Ta2TiMoO8 (Imm2)

This crystal was built from Ta2TiVO8 (Imm2; itself made from TiTaO4 by substitution) by replacing V by Mo.

The geometry is from PBE (VASP, 520 eV cutoff) under symmetry constraints. Values from the machine-learned potential PET-OMat-S follow a separate relaxation.

Computing times, on virtual CPUs of a shared server
Method | k-points | One run
PBE (VASP) | 6×6×6 | 2.8 min on 8 CPUs
PET-OMat-S | n/a | under 1 s on 1 CPU
One run is the wall time to compute the 12-atom cell from scratch, at fixed geometry with those k-points, plus any analysis of its bands, orbitals and charges, which differs between methods.

The density of states is a broadened average over interpolated bands, and can be 20% or more from the value at the Fermi level itself. PBE often misses the gap of magnetic compounds like this one. The spins were started parallel, and another order may lie lower.

The crystal is orthorhombic (Imm2). Its primitive cell in fractional coordinates:
a, b, c = 5.691, 5.691, 5.691 Å; α, β, γ = 106.03°, 106.57°, 116.02°
O 0.4423 0.7452 0.6971
O 0.9545 0.2538 0.7007
O 0.4909 0.2814 0.7905
O 0.0087 0.8061 0.7974
O 0.0087 0.2114 0.2026
O 0.4909 0.7003 0.2095
O 0.553 0.2538 0.2993
O 0.0481 0.7452 0.3029
Ti 0.494 0.994 0.5
Mo 0.7436 0.7436 0
Ta 0.261 0.261 0
Ta 0.0041 0.5041 0.5

Property | PBE | PET-OMat-S
Formation energy (eV/atom) | −2.571 | n/a
Spin moment per atom (μB) | 0.26 | n/a
Volume per atom (Å³) | 11.70 | 11.96
Bulk modulus (GPa) | n/a | 197
Density of states within 0.4 eV of E_F (states/eV per atom) | 0.34 | n/a

It has no band gap in PBE, and the states at the Fermi level are mainly Ti d, Mo d and Ta d.

At 0 K, PET-OMat-S finds no imaginary vibration at the zone centre.